Relaxed structures: Hf3Ir5B2

In Hf3Ir5B2, one Ir atom in 20 (4-fold site) was replaced by Fe or Co. All runs used one cell of 40 atoms, in which the atoms and the lattice relaxed.

Hf3Ir5B2 (P4/mbm), relaxed in r2SCAN+rVV10:
{"group": "P4/mbm", "cell": {"a": 9.21, "c": 3.366}, "sites": [["B", "4g", 0.1188, 0.3812, 0], ["Hf", "2a", 0, 0, 0], ["Hf", "4g", 0.1761, 0.6761, 0], ["Ir", "2c", 0, 0.5, 0.5], ["Ir", "8j", 0.0727, 0.22, 0.5]]}

Fe substituting for Ir (4-fold site) in Hf3Ir5B2 (P4/mbm), 1 in 20, relaxed in r2SCAN:
{"group": "Cmmm", "cell": {"a": 13.041, "b": 13.069, "c": 6.695}, "sites": [["B", "8n", 0, 0.1192, 0.2505], ["B", "8o", 0.1137, 0.5, 0.2425], ["Fe", "2b", 0, 0.5, 0], ["Hf", "8m", 0.25, 0.25, 0.2498], ["Hf", "8n", 0, 0.327, 0.2462], ["Hf", "8o", 0.1775, 0, 0.2505], ["Ir", "2a", 0, 0, 0], ["Ir", "2c", 0, 0.5, 0.5], ["Ir", "2d", 0, 0, 0.5], ["Ir", "8p", 0.1038, 0.1757, 0], ["Ir", "8p", 0.1704, 0.397, 0], ["Ir", "8q", 0.1035, 0.1761, 0.5], ["Ir", "8q", 0.1769, 0.3965, 0.5]]}

Fe substituting for Ir (4-fold site) in Hf3Ir5B2 (P4/mbm), 1 in 20, relaxed in PBEsol:
{"group": "Cmmm", "cell": {"a": 12.977, "b": 13.002, "c": 6.671}, "sites": [["B", "8n", 0, 0.1194, 0.2505], ["B", "8o", 0.1139, 0.5, 0.2429], ["Fe", "2b", 0, 0.5, 0], ["Hf", "8m", 0.25, 0.25, 0.2497], ["Hf", "8n", 0, 0.3269, 0.2462], ["Hf", "8o", 0.1776, 0, 0.2504], ["Ir", "2a", 0, 0, 0], ["Ir", "2c", 0, 0.5, 0.5], ["Ir", "2d", 0, 0, 0.5], ["Ir", "8p", 0.1039, 0.1758, 0], ["Ir", "8p", 0.1706, 0.3971, 0], ["Ir", "8q", 0.1037, 0.1761, 0.5], ["Ir", "8q", 0.1767, 0.3964, 0.5]]}

Fe substituting for Ir (4-fold site) in Hf3Ir5B2 (P4/mbm), 1 in 20, relaxed in r2SCAN+rVV10:
{"group": "Cmmm", "cell": {"a": 13.003, "b": 13.031, "c": 6.679}, "sites": [["B", "8n", 0, 0.1192, 0.2505], ["B", "8o", 0.1137, 0.5, 0.2425], ["Fe", "2b", 0, 0.5, 0], ["Hf", "8m", 0.25, 0.25, 0.2498], ["Hf", "8n", 0, 0.3269, 0.2462], ["Hf", "8o", 0.1775, 0, 0.2504], ["Ir", "2a", 0, 0, 0], ["Ir", "2c", 0, 0.5, 0.5], ["Ir", "2d", 0, 0, 0.5], ["Ir", "8p", 0.104, 0.1758, 0], ["Ir", "8p", 0.1706, 0.3969, 0], ["Ir", "8q", 0.1036, 0.1762, 0.5], ["Ir", "8q", 0.1769, 0.3964, 0.5]]}

Fe substituting for Ir (4-fold site) in Hf3Ir5B2 (P4/mbm), 1 in 20, relaxed in HSE06:
{"group": "Cmmm", "cell": {"a": 13.032, "b": 13.055, "c": 6.672}, "sites": [["B", "8n", 0, 0.1187, 0.2504], ["B", "8o", 0.1129, 0.5, 0.2411], ["Fe", "2b", 0, 0.5, 0], ["Hf", "8m", 0.25, 0.25, 0.2501], ["Hf", "8n", 0, 0.3269, 0.2462], ["Hf", "8o", 0.1775, 0, 0.2505], ["Ir", "2a", 0, 0, 0], ["Ir", "2c", 0, 0.5, 0.5], ["Ir", "2d", 0, 0, 0.5], ["Ir", "8p", 0.1036, 0.1754, 0], ["Ir", "8p", 0.1701, 0.3969, 0], ["Ir", "8q", 0.1033, 0.1758, 0.5], ["Ir", "8q", 0.1766, 0.3967, 0.5]]}

Co substituting for Ir (4-fold site) in Hf3Ir5B2 (P4/mbm), 1 in 20, relaxed in r2SCAN:
{"group": "Cmmm", "cell": {"a": 13.005, "b": 13.056, "c": 6.722}, "sites": [["B", "8n", 0, 0.119, 0.2505], ["B", "8o", 0.1147, 0.5, 0.2448], ["Co", "2b", 0, 0.5, 0], ["Hf", "8m", 0.25, 0.25, 0.2494], ["Hf", "8n", 0, 0.3259, 0.2479], ["Hf", "8o", 0.1772, 0, 0.2505], ["Ir", "2a", 0, 0, 0], ["Ir", "2c", 0, 0.5, 0.5], ["Ir", "2d", 0, 0, 0.5], ["Ir", "8p", 0.1043, 0.1753, 0], ["Ir", "8p", 0.1678, 0.3971, 0], ["Ir", "8q", 0.1037, 0.1764, 0.5], ["Ir", "8q", 0.1777, 0.3963, 0.5]]}

Co substituting for Ir (4-fold site) in Hf3Ir5B2 (P4/mbm), 1 in 20, relaxed in PBEsol:
{"group": "Cmmm", "cell": {"a": 12.946, "b": 12.995, "c": 6.692}, "sites": [["B", "8n", 0, 0.1191, 0.2505], ["B", "8o", 0.1149, 0.5, 0.2451], ["Co", "2b", 0, 0.5, 0], ["Hf", "8m", 0.25, 0.25, 0.2493], ["Hf", "8n", 0, 0.3259, 0.2479], ["Hf", "8o", 0.1773, 0, 0.2504], ["Ir", "2a", 0, 0, 0], ["Ir", "2c", 0, 0.5, 0.5], ["Ir", "2d", 0, 0, 0.5], ["Ir", "8p", 0.1043, 0.1755, 0], ["Ir", "8p", 0.1681, 0.3971, 0], ["Ir", "8q", 0.1038, 0.1763, 0.5], ["Ir", "8q", 0.1774, 0.3961, 0.5]]}

Co substituting for Ir (4-fold site) in Hf3Ir5B2 (P4/mbm), 1 in 20, relaxed in r2SCAN+rVV10:
{"group": "Cmmm", "cell": {"a": 12.966, "b": 13.019, "c": 6.706}, "sites": [["B", "8n", 0, 0.119, 0.2505], ["B", "8o", 0.1147, 0.5, 0.2448], ["Co", "2b", 0, 0.5, 0], ["Hf", "8m", 0.25, 0.25, 0.2494], ["Hf", "8n", 0, 0.3259, 0.248], ["Hf", "8o", 0.1772, 0, 0.2505], ["Ir", "2a", 0, 0, 0], ["Ir", "2c", 0, 0.5, 0.5], ["Ir", "2d", 0, 0, 0.5], ["Ir", "8p", 0.1044, 0.1754, 0], ["Ir", "8p", 0.168, 0.397, 0], ["Ir", "8q", 0.1038, 0.1765, 0.5], ["Ir", "8q", 0.1777, 0.3962, 0.5]]}

Co substituting for Ir (4-fold site) in Hf3Ir5B2 (P4/mbm), 1 in 20, relaxed in HSE06:
{"group": "Cmmm", "cell": {"a": 12.998, "b": 13.042, "c": 6.699}, "sites": [["B", "8n", 0, 0.1185, 0.2505], ["B", "8o", 0.1143, 0.5, 0.2441], ["Co", "2b", 0, 0.5, 0], ["Hf", "8m", 0.25, 0.25, 0.2496], ["Hf", "8n", 0, 0.3257, 0.2481], ["Hf", "8o", 0.1772, 0, 0.2506], ["Ir", "2a", 0, 0, 0], ["Ir", "2c", 0, 0.5, 0.5], ["Ir", "2d", 0, 0, 0.5], ["Ir", "8p", 0.104, 0.175, 0], ["Ir", "8p", 0.1672, 0.3971, 0], ["Ir", "8q", 0.1034, 0.1761, 0.5], ["Ir", "8q", 0.1775, 0.3964, 0.5]]}
